Relaxed structures: Ca4Sn2SeS7

In Ca4Sn2SeS7, every S atom was replaced by O or Te. Each began in the structure of Ca4Sn2SeS7, and the atoms and the lattice relaxed within its symmetry.

Ca4Sn2SeS7 (Pm), relaxed in r2SCAN (our DFT code):
{"group": "Pm", "cell": {"a": 7.139, "b": 3.966, "c": 11.512, "beta": 90.04}, "sites": [["Ca", "1a", 0.0944, 0, 0.6832], ["Ca", "1a", 0.3986, 0, 0.1918], ["Ca", "1a", 0.5974, 0, 0.808], ["Ca", "1a", 0.9051, 0, 0.3171], ["S", "1a", 0.2384, 0, 0.9497], ["S", "1a", 0.2647, 0, 0.4497], ["S", "1a", 0.7333, 0, 0.5515], ["S", "1b", 0.123, 0.5, 0.204], ["S", "1b", 0.3752, 0.5, 0.7023], ["S", "1b", 0.6237, 0.5, 0.2994], ["S", "1b", 0.8805, 0.5, 0.7941], ["Se", "1a", 0.758, 0, 0.0512], ["Sn", "1b", 0.0079, 0.5, 0.9975], ["Sn", "1b", 0.4995, 0.5, 0.5005]]}

Ca4Sn2SeS7 (Pm), relaxed in LDA (VASP):
{"group": "Pm", "cell": {"a": 7.014, "b": 3.91, "c": 11.188, "beta": 90.07}, "sites": [["Ca", "1a", 0.0949, 0, 0.683], ["Ca", "1a", 0.3978, 0, 0.1913], ["Ca", "1a", 0.5972, 0, 0.8085], ["Ca", "1a", 0.9046, 0, 0.318], ["S", "1a", 0.242, 0, 0.9473], ["S", "1a", 0.2623, 0, 0.4475], ["S", "1a", 0.7352, 0, 0.5537], ["S", "1b", 0.125, 0.5, 0.2085], ["S", "1b", 0.3724, 0.5, 0.7069], ["S", "1b", 0.6262, 0.5, 0.2945], ["S", "1b", 0.8774, 0.5, 0.7897], ["Se", "1a", 0.7569, 0, 0.0535], ["Sn", "1b", 0.0087, 0.5, 0.9973], ["Sn", "1b", 0.4992, 0.5, 0.5004]]}

Ca4Sn2SeS7 (Pm), relaxed in r2SCAN+SOC (our DFT code):
{"group": "Pm", "cell": {"a": 7.138, "b": 3.965, "c": 11.511, "beta": 90.04}, "sites": [["Ca", "1a", 0.0944, 0, 0.6834], ["Ca", "1a", 0.3986, 0, 0.1919], ["Ca", "1a", 0.5974, 0, 0.8079], ["Ca", "1a", 0.9051, 0, 0.3171], ["S", "1a", 0.2384, 0, 0.9497], ["S", "1a", 0.2647, 0, 0.4497], ["S", "1a", 0.7333, 0, 0.5515], ["S", "1b", 0.123, 0.5, 0.204], ["S", "1b", 0.3753, 0.5, 0.7022], ["S", "1b", 0.6237, 0.5, 0.2994], ["S", "1b", 0.8805, 0.5, 0.7942], ["Se", "1a", 0.758, 0, 0.0512], ["Sn", "1b", 0.0079, 0.5, 0.9975], ["Sn", "1b", 0.4996, 0.5, 0.5005]]}

Ca4Sn2SeS7 (Pm), relaxed in r2SCANh (our DFT code):
{"group": "Pm", "cell": {"a": 7.13, "b": 3.957, "c": 11.505, "beta": 90.04}, "sites": [["Ca", "1a", 0.0941, 0, 0.6832], ["Ca", "1a", 0.399, 0, 0.1917], ["Ca", "1a", 0.5971, 0, 0.8081], ["Ca", "1a", 0.9055, 0, 0.3171], ["S", "1a", 0.2375, 0, 0.9497], ["S", "1a", 0.2655, 0, 0.4498], ["S", "1a", 0.7325, 0, 0.5514], ["S", "1b", 0.123, 0.5, 0.2032], ["S", "1b", 0.3755, 0.5, 0.7015], ["S", "1b", 0.6236, 0.5, 0.3001], ["S", "1b", 0.8807, 0.5, 0.7949], ["Se", "1a", 0.7587, 0, 0.0512], ["Sn", "1b", 0.0078, 0.5, 0.9975], ["Sn", "1b", 0.4996, 0.5, 0.5005]]}

Ca4Sn2SeO7 (Pm), relaxed in PBEsol (our DFT code):
{"group": "Pm", "cell": {"a": 5.962, "b": 3.358, "c": 10.071, "beta": 91.09}, "sites": [["Ca", "1a", 0.076, 0, 0.6818], ["Ca", "1a", 0.3913, 0, 0.2239], ["Ca", "1a", 0.5842, 0, 0.7932], ["Ca", "1a", 0.9137, 0, 0.3233], ["O", "1a", 0.2321, 0, 0.9294], ["O", "1a", 0.2732, 0, 0.452], ["O", "1a", 0.718, 0, 0.5559], ["O", "1b", 0.1419, 0.5, 0.19], ["O", "1b", 0.3674, 0.5, 0.689], ["O", "1b", 0.6367, 0.5, 0.325], ["O", "1b", 0.8861, 0.5, 0.7925], ["Se", "1a", 0.736, 0, 0.0537], ["Sn", "1b", 0.0422, 0.5, 0.9833], ["Sn", "1b", 0.5013, 0.5, 0.5069]]}

Ca4Sn2SeO7 (Pm), relaxed in LDA (VASP):
{"group": "Pm", "cell": {"a": 5.88, "b": 3.326, "c": 9.988, "beta": 91.13}, "sites": [["Ca", "1a", 0.0739, 0, 0.6812], ["Ca", "1a", 0.3928, 0, 0.2252], ["Ca", "1a", 0.5819, 0, 0.7937], ["Ca", "1a", 0.9159, 0, 0.3236], ["O", "1a", 0.2348, 0, 0.9272], ["O", "1a", 0.2727, 0, 0.4519], ["O", "1a", 0.7198, 0, 0.556], ["O", "1b", 0.1427, 0.5, 0.1913], ["O", "1b", 0.3647, 0.5, 0.6898], ["O", "1b", 0.6386, 0.5, 0.3242], ["O", "1b", 0.8828, 0.5, 0.7916], ["Se", "1a", 0.735, 0, 0.0541], ["Sn", "1b", 0.043, 0.5, 0.9828], ["Sn", "1b", 0.5016, 0.5, 0.5073]]}

Ca4Sn2SeO7 (Pm), relaxed in r2SCANh (our DFT code):
{"group": "Pm", "cell": {"a": 5.97, "b": 3.357, "c": 10.111, "beta": 91.15}, "sites": [["Ca", "1a", 0.0751, 0, 0.6821], ["Ca", "1a", 0.3935, 0, 0.2241], ["Ca", "1a", 0.5829, 0, 0.7937], ["Ca", "1a", 0.9153, 0, 0.3229], ["O", "1a", 0.2269, 0, 0.9292], ["O", "1a", 0.276, 0, 0.452], ["O", "1a", 0.7144, 0, 0.5565], ["O", "1b", 0.1441, 0.5, 0.1863], ["O", "1b", 0.3675, 0.5, 0.6868], ["O", "1b", 0.637, 0.5, 0.3281], ["O", "1b", 0.8866, 0.5, 0.7945], ["Se", "1a", 0.7373, 0, 0.0535], ["Sn", "1b", 0.042, 0.5, 0.9829], ["Sn", "1b", 0.5015, 0.5, 0.5074]]}

Ca4Sn2SeO7 (Pm), relaxed in HSE06 (our DFT code):
{"group": "Pm", "cell": {"a": 5.988, "b": 3.362, "c": 10.138, "beta": 91.2}, "sites": [["Ca", "1a", 0.0761, 0, 0.6832], ["Ca", "1a", 0.3928, 0, 0.2242], ["Ca", "1a", 0.5844, 0, 0.7929], ["Ca", "1a", 0.914, 0, 0.3223], ["O", "1a", 0.2255, 0, 0.93], ["O", "1a", 0.2769, 0, 0.4517], ["O", "1a", 0.7138, 0, 0.5564], ["O", "1b", 0.1439, 0.5, 0.186], ["O", "1b", 0.3684, 0.5, 0.6864], ["O", "1b", 0.6371, 0.5, 0.3283], ["O", "1b", 0.8875, 0.5, 0.7948], ["Se", "1a", 0.7368, 0, 0.0531], ["Sn", "1b", 0.0413, 0.5, 0.9834], ["Sn", "1b", 0.5016, 0.5, 0.5071]]}

Ca4Sn2Te7Se (Pm), relaxed in PBEsol (our DFT code):
{"group": "Pm", "cell": {"a": 8.003, "b": 4.414, "c": 12.231, "beta": 90.07}, "sites": [["Ca", "1a", 0.1015, 0, 0.6856], ["Ca", "1a", 0.4114, 0, 0.174], ["Ca", "1a", 0.6, 0, 0.8312], ["Ca", "1a", 0.8976, 0, 0.3082], ["Se", "1a", 0.7654, 0, 0.0564], ["Sn", "1b", 0.5024, 0.5, 0.5001], ["Sn", "1b", 0.9831, 0.5, 0.0043], ["Te", "1a", 0.2307, 0, 0.9429], ["Te", "1a", 0.2624, 0, 0.4422], ["Te", "1a", 0.7443, 0, 0.5543], ["Te", "1b", 0.1316, 0.5, 0.2159], ["Te", "1b", 0.3752, 0.5, 0.7192], ["Te", "1b", 0.6278, 0.5, 0.281], ["Te", "1b", 0.8667, 0.5, 0.7849]]}

Ca4Sn2Te7Se (Pm), relaxed in LDA (VASP):
{"group": "Pm", "cell": {"a": 7.914, "b": 4.37, "c": 12.13, "beta": 90.01}, "sites": [["Ca", "1a", 0.1013, 0, 0.6858], ["Ca", "1a", 0.4117, 0, 0.1735], ["Ca", "1a", 0.5997, 0, 0.8316], ["Ca", "1a", 0.8982, 0, 0.3083], ["Se", "1a", 0.7633, 0, 0.0569], ["Sn", "1b", 0.5026, 0.5, 0.4999], ["Sn", "1b", 0.9823, 0.5, 0.0044], ["Te", "1a", 0.2316, 0, 0.9428], ["Te", "1a", 0.2604, 0, 0.4424], ["Te", "1a", 0.7468, 0, 0.554], ["Te", "1b", 0.1324, 0.5, 0.2164], ["Te", "1b", 0.3751, 0.5, 0.72], ["Te", "1b", 0.6284, 0.5, 0.2799], ["Te", "1b", 0.8661, 0.5, 0.7842]]}

Ca4Sn2Te7Se (Pm), relaxed in r2SCAN+SOC (our DFT code):
{"group": "Pm", "cell": {"a": 7.991, "b": 4.449, "c": 12.72, "beta": 90.42}, "sites": [["Ca", "1a", 0.0992, 0, 0.6895], ["Ca", "1a", 0.4172, 0, 0.1709], ["Ca", "1a", 0.5941, 0, 0.8332], ["Ca", "1a", 0.9016, 0, 0.3076], ["Se", "1a", 0.7638, 0, 0.0515], ["Sn", "1b", 0.5025, 0.5, 0.5], ["Sn", "1b", 0.9837, 0.5, 0.0038], ["Te", "1a", 0.2313, 0, 0.9461], ["Te", "1a", 0.2585, 0, 0.4499], ["Te", "1a", 0.749, 0, 0.547], ["Te", "1b", 0.1301, 0.5, 0.2087], ["Te", "1b", 0.3784, 0.5, 0.7126], ["Te", "1b", 0.6249, 0.5, 0.2866], ["Te", "1b", 0.8657, 0.5, 0.7924]]}

Ca4Sn2Te7Se (Pm), relaxed in HSE06 (our DFT code):
{"group": "Pm", "cell": {"a": 7.995, "b": 4.456, "c": 12.576, "beta": 90.32}, "sites": [["Ca", "1a", 0.0992, 0, 0.6878], ["Ca", "1a", 0.415, 0, 0.1728], ["Ca", "1a", 0.5948, 0, 0.8313], ["Ca", "1a", 0.9013, 0, 0.3091], ["Se", "1a", 0.7679, 0, 0.0522], ["Sn", "1b", 0.5021, 0.5, 0.5], ["Sn", "1b", 0.9852, 0.5, 0.0038], ["Te", "1a", 0.2295, 0, 0.9455], ["Te", "1a", 0.2631, 0, 0.4472], ["Te", "1a", 0.7438, 0, 0.5497], ["Te", "1b", 0.1284, 0.5, 0.2085], ["Te", "1b", 0.3778, 0.5, 0.7115], ["Te", "1b", 0.6251, 0.5, 0.2876], ["Te", "1b", 0.8668, 0.5, 0.7931]]}
